Computed properties of Li2TlAsS4 (I-42m)

The starting structure is a calculated one from the Alexandria database (agm004774510).

Method
We optimised the atoms and lattice with plane-wave HSE06 in VASP, keeping the symmetry. For comparison we relaxed it with r2SCAN (VASP) and the machine-learned potential PET-OMat-S.

Computing times, on virtual CPUs of a shared AMD EPYC server
Method | k-points | One run
HSE06 (VASP) | 3×3×3 | not given
r2SCAN (VASP) | 5×5×5 | not given
TASK (VASP) | 5×5×5 | not given
SCAN (GPAW) | 5×5×5 | 3.3 min on 2 CPUs
DD-r2SCANH (VASP) | 3×3×3 | not given
HSE06+BSE (VASP) | 6×6×6 | not given
PET-OMat-S | n/a | under 1 s on 1 CPU
One run is the wall time to compute the 8-atom cell from scratch, at fixed geometry with those k-points, plus any analysis of its bands, orbitals and charges, which differs between methods. One run of DD-r2SCANH (VASP) leaves out the run for its permittivity. Semilocal runs correct the energies, forces and stresses of HSE06 (VASP) for a coarse k-mesh, and a single run's time leaves them out. The time of a method with +BSE in its name includes its semilocal bands and screening, but not the run whose gap it borrows.

Spin-orbit coupling is left out of the properties listed below, though the crystal holds Tl. The formation energy's elemental references include the S8 molecule. Optical values are for the mean permittivity over polarisations, from direct transitions, broadened by 0.1 eV or more, and lack excitons, local fields and phonons. They have a k-mesh of their own (8×8×8), which can leave them a few per cent off. For HSE06 they come from its own bands, often on a coarser mesh. The onset of absorption is not the band gap. In tests on known crystals, it was typically 23% too low in PBEsol and 8% too low in r2SCAN, but 9% too high with the hybrid HSE06. In tests on transparent crystals, the index at 589 nm was typically 11% too high in PBEsol and 6% too high in r2SCAN, and 3 or 4% off with the hybrid HSE06. The HSE06 k-mesh is coarse, which can put its gap about 0.05 eV off.

Structure
The crystal is tetragonal (I-42m). Its primitive cell in fractional coordinates:
a, b, c = 6.266, 6.266, 6.266 Å; α, β, γ = 116.3°, 116.3°, 96.54°
Li 0.75 0.25 0.5
Li 0.25 0.75 0.5
S 0.5403 0.5403 0.3792
S 0.4597 0.8389 0
S 0.1611 0.1611 0.6208
S 0.8389 0.4597 0
As 0.5 0.5 0
Tl 0 0 0

Properties
Property | HSE06 | r2SCAN | PET-OMat-S
Band gap (eV) | 2.34 | 1.66 | n/a
Formation energy (eV/atom) | −0.713 | −0.782 | −0.650
Volume per atom (Å³) | 22.80 | 22.56 | 23.33
Onset of strong absorption (10 per μm), in eV | 3.70 | 3.18 | n/a
Reflectance at 589 nm (%) | 17.2 | 21.5 | n/a
Refractive index at 589 nm | 2.42 | 2.73 | n/a

In HSE06 the gap is indirect. LDA in the program GPAW disagrees on the volume per atom, giving 20.64 Å³. Local-orbital LDA in the program SIESTA disagrees on the band gap, giving 1.06 eV. Excitons were added by the Bethe-Salpeter equation (HSE06+BSE, in VASP), on r2SCAN bands moved rigidly to the gap of HSE06. In tests, such excitons' binding energies lay 10 to 90% above those of published calculations. The ions are held still. In a polar crystal their screening weakens the real binding, at times severalfold if it is well under 1 eV. In HSE06+BSE, the lowest direct exciton's binding energy is 0.35 eV. The binding energy counts from the smallest direct gap, and that exciton is dark or weak.

Stability
At 0 K, PBEsol in the program VASP finds no imaginary vibration at the zone centre.